Computed properties of Zr4Rh4InGa3 (Imm2)

Zr4Rh4InGa3 was modelled from ZrRhGa (P-62m) by relaxing it anew from a structure of space group P-6m2, then replacing 25% of the Ga by In in an ordered pattern.

Method
r2SCAN: meta-GGA DFT (our DFT code), gave the structure
HSE06: hybrid DFT (our DFT code), at the r2SCAN geometry
PBEsol: plane-wave DFT (our DFT code), relaxed for itself
PET-MAD-S 1.6: machine-learned potential, relaxed for itself

Computing times, on virtual CPUs of a shared AMD EPYC server
Method | k-points | One run
r2SCAN (our DFT code) | 7×7×7 | 3.7 min on 1 CPU
r2SCAN (VASP) | 7×7×7 | not given
PBEsol (our DFT code) | 7×7×7 | 2.3 min on 1 CPU
LAK (VASP) | 7×7×7 | not given
MVS (VASP) | 7×7×7 | not given
HSE06 (our DFT code) | 7×7×7 | 2 min on 16 CPUs
PET-MAD-S 1.6 | n/a | under 1 s on 1 CPU
One run is the wall time to compute the 12-atom cell from scratch, at fixed geometry with those k-points, plus any analysis of its bands, orbitals and charges, which differs between methods.

HSE06 tends to make a metal's bands too wide and its moments too large, so a GGA is often nearer to measurement. The density of states is a broadened average over interpolated bands, and can be 20% or more from the value at the Fermi level itself.

Structure
Orthorhombic, Imm2 (No. 44), with a = 4.400 Å, b = 12.278 Å, c = 7.713 Å
In 2b (1/2, 0, 0.167)
Ga 4d (0, 0.2566, 0.665), 2a (0, 0, 0.669)
Zr 4d (0, 0.1285, 0.985), 4d (0, 0.3738, 0.012)
Rh 2a (0, 0, 0.352), 4d (0, 0.2500, 0.333), 2b (0, 1/2, 0.322)

Stability
At 0 K, PBEsol finds no imaginary vibration at the zone centre. Its r2SCAN energy of mixing from ZrRhGa and ZrRhIn in the P-6m2 structure is +7 meV/atom.

Properties
Property | r2SCAN | HSE06 | PBEsol | PET-MAD-S 1.6
Formation energy (eV/atom) | −0.728 | n/a | −0.687 | −0.746
Volume per atom (Å³) | 17.36 | n/a | 16.90 | 17.41
Bulk modulus (GPa) | n/a | n/a | 154 | 141
Density of states within 0.4 eV of E_F (states/eV per atom) | 0.66 | 0.50 | 0.72 | n/a
Shear modulus (GPa) | n/a | n/a | 43 | 43
Debye temperature from elasticity (K) | n/a | n/a | 285 | 288

It has no band gap in r2SCAN, and the states at the Fermi level are mainly Zr d and Rh d. It has none in HSE06 either.